Relaxed structures: Hf2GeSiO8

Biaxial strain was applied to Hf2GeSiO8 in the (110) plane. Positive strain is tensile. The atoms and the rest of the lattice relaxed, so that the only stress is the imposed one.

Hf2GeSiO8 (I-4), -2.4% biaxial strain in the (110) plane, relaxed in PBEsol (VASP):
{"group": "C2", "cell": {"a": 6.597, "b": 10.155, "c": 4.743, "beta": 133.26}, "sites": [["Ge", "2a", 0, 0.9908, 0], ["Hf", "2a", 0, 0.5021, 0], ["Hf", "2b", 0, 0.2478, 0.5], ["O", "4c", 0.1618, 0.6697, 0.407], ["O", "4c", 0.1642, 0.0837, 0.8904], ["O", "4c", 0.2221, 0.4168, 0.5481], ["O", "4c", 0.2494, 0.8319, 0.9211], ["Si", "2b", 0, 0.755, 0.5]]}

Hf2GeSiO8 (I-4), -1.2% biaxial strain in the (110) plane, relaxed in PBEsol (VASP):
{"group": "C2", "cell": {"a": 6.678, "b": 10.28, "c": 4.761, "beta": 134.17}, "sites": [["Ge", "2a", 0, 0.9958, 0], ["Hf", "2a", 0, 0.5009, 0], ["Hf", "2b", 0, 0.249, 0.5], ["O", "4c", 0.1643, 0.6701, 0.4101], ["O", "4c", 0.1667, 0.0829, 0.8909], ["O", "4c", 0.2225, 0.4173, 0.5514], ["O", "4c", 0.2482, 0.3306, 0.0795], ["Si", "2b", 0, 0.7523, 0.5]]}

Hf2GeSiO8 (I-4), +1.2% biaxial strain in the (110) plane, relaxed in PBEsol (VASP):
{"group": "C2", "cell": {"a": 6.694, "b": 10.529, "c": 4.773, "beta": 134.23}, "sites": [["Ge", "2a", 0, 0.0035, 0], ["Hf", "2a", 0, 0.4994, 0], ["Hf", "2b", 0, 0.7507, 0.5], ["O", "4c", 0.1657, 0.3283, 0.4114], ["O", "4c", 0.1677, 0.9184, 0.8909], ["O", "4c", 0.2221, 0.5815, 0.5508], ["O", "4c", 0.2476, 0.671, 0.0786], ["Si", "2b", 0, 0.2479, 0.5]]}

Hf2GeSiO8 (I-4), +2.4% biaxial strain in the (110) plane, relaxed in PBEsol (VASP):
{"group": "C2", "cell": {"a": 6.635, "b": 10.654, "c": 4.771, "beta": 133.51}, "sites": [["Ge", "2a", 0, 0.0065, 0], ["Hf", "2a", 0, 0.4992, 0], ["Hf", "2b", 0, 0.7512, 0.5], ["O", "4c", 0.1653, 0.3272, 0.4106], ["O", "4c", 0.1669, 0.9191, 0.8904], ["O", "4c", 0.2218, 0.5809, 0.5484], ["O", "4c", 0.2487, 0.6714, 0.0774], ["Si", "2b", 0, 0.2459, 0.5]]}

Hf2GeSiO8 (I-4), +2.4% biaxial strain in the (110) plane, other dimensions held, relaxed in PBEsol (VASP):
{"group": "C2", "cell": {"a": 6.759, "b": 10.654, "c": 4.837, "beta": 134.32}, "sites": [["Ge", "2a", 0, 0.0031, 0], ["Hf", "2a", 0, 0.5001, 0], ["Hf", "2b", 0, 0.7506, 0.5], ["O", "4c", 0.1664, 0.3268, 0.4123], ["O", "4c", 0.1681, 0.9198, 0.8904], ["O", "4c", 0.2217, 0.5802, 0.5509], ["O", "4c", 0.2471, 0.6723, 0.0787], ["Si", "2b", 0, 0.2479, 0.5]]}
